Relaxed structures: NbSe2

In NbSe2, one Nb atom in 8 was replaced by Ru or Pt. All runs used one cell of 24 atoms, in which the atoms and the lattice relaxed.

Ru substituting for Nb in NbSe2 (P63/mmc), 1 in 8, spin-polarized, relaxed in rVV10 (our DFT code):
{"group": "P-6m2", "cell": {"a": 6.961, "c": 12.991}, "sites": [["Nb", "1f", "2/3", "1/3", 0.5], ["Nb", "3j", 0.5019, 0.0037, 0], ["Nb", "3k", 0.1664, 0.3328, 0.5], ["Ru", "1a", 0, 0, 0], ["Se", "2g", 0, 0, 0.3688], ["Se", "2i", "2/3", "1/3", 0.1321], ["Se", "6n", 0.0003, 0.5001, 0.3689], ["Se", "6n", 0.1637, 0.3274, 0.1276]]}

Ru substituting for Nb in NbSe2 (P63/mmc), 1 in 8, spin-polarized, relaxed in r2SCAN+D3(BJ) (VASP) (doubtful):
{"group": "P-6m2", "cell": {"a": 6.857, "c": 12.855}, "sites": [["Nb", "1f", "2/3", "1/3", 0.5], ["Nb", "3j", 0.5016, 0.0032, 0], ["Nb", "3k", 0.1658, 0.3316, 0.5], ["Ru", "1a", 0, 0, 0], ["Se", "2g", 0, 0, 0.3693], ["Se", "2i", "2/3", "1/3", 0.1306], ["Se", "6n", 0.0005, 0.5003, 0.3701], ["Se", "6n", 0.1633, 0.3266, 0.1265]]}

Pt substituting for Nb in NbSe2 (P63/mmc), 1 in 8, relaxed in rVV10 (our DFT code):
{"group": "P-6m2", "cell": {"a": 6.966, "c": 12.997}, "sites": [["Nb", "1f", "2/3", "1/3", 0.5], ["Nb", "3j", 0.0081, 0.5041, 0], ["Nb", "3k", 0.1711, 0.3422, 0.5], ["Pt", "1a", 0, 0, 0], ["Se", "2g", 0, 0, 0.3724], ["Se", "2i", "2/3", "1/3", 0.1292], ["Se", "6n", 0.1694, 0.3388, 0.1327], ["Se", "6n", 0.5006, 0.0012, 0.3681]]}

Pt substituting for Nb in NbSe2 (P63/mmc), 1 in 8, relaxed in r2SCAN+D3(BJ) (VASP):
{"group": "P-6m2", "cell": {"a": 6.861, "c": 12.87}, "sites": [["Nb", "1f", "2/3", "1/3", 0.5], ["Nb", "3j", 0.0089, 0.5045, 0], ["Nb", "3k", 0.1729, 0.3458, 0.5], ["Pt", "1a", 0, 0, 0], ["Se", "2g", 0, 0, 0.3746], ["Se", "2i", "2/3", "1/3", 0.1282], ["Se", "6n", 0.1683, 0.3366, 0.1312], ["Se", "6n", 0.501, 0.002, 0.3689]]}
